Relaxed structures: WTiO4

Shear strain was applied to WTiO4 between [100] and [010]. The strain is the decrease of the right angle between them, in hundredths of a radian. Indices refer to the conventional cell of the ordered crystal (Cmmm). On the tetragonal axes of the simpler crystal in which Ti and W aren't told apart, [010] is of the type <110> and [100] is of the type <110>. Only the atoms relaxed in the strained cells.

WTiO4 (Cmmm), +1.12% shear strain between [100] and [010], relaxed in PBEsol (Quantum ESPRESSO):
{"group": "P2/m", "cell": {"a": 4.742, "b": 2.837, "c": 4.795, "beta": 91.96}, "sites": [["O", "2m", 0.2118, 0, 0.7932], ["O", "2n", 0.2933, 0.5, 0.2975], ["Ti", "1g", 0.5, 0, 0.5], ["W", "1b", 0, 0.5, 0]]}

WTiO4 (Cmmm), +2.25% shear strain between [100] and [010], relaxed in PBEsol (Quantum ESPRESSO):
{"group": "P2/m", "cell": {"a": 4.715, "b": 2.837, "c": 4.822, "beta": 91.96}, "sites": [["O", "2m", 0.2143, 0, 0.7956], ["O", "2n", 0.2912, 0.5, 0.2995], ["Ti", "1g", 0.5, 0, 0.5], ["W", "1b", 0, 0.5, 0]]}

WTiO4 (Cmmm), +3.38% shear strain between [100] and [010], relaxed in PBEsol (Quantum ESPRESSO):
{"group": "P2/m", "cell": {"a": 4.688, "b": 2.837, "c": 4.849, "beta": 91.96}, "sites": [["O", "2m", 0.2168, 0, 0.798], ["O", "2n", 0.289, 0.5, 0.3014], ["Ti", "1g", 0.5, 0, 0.5], ["W", "1b", 0, 0.5, 0]]}
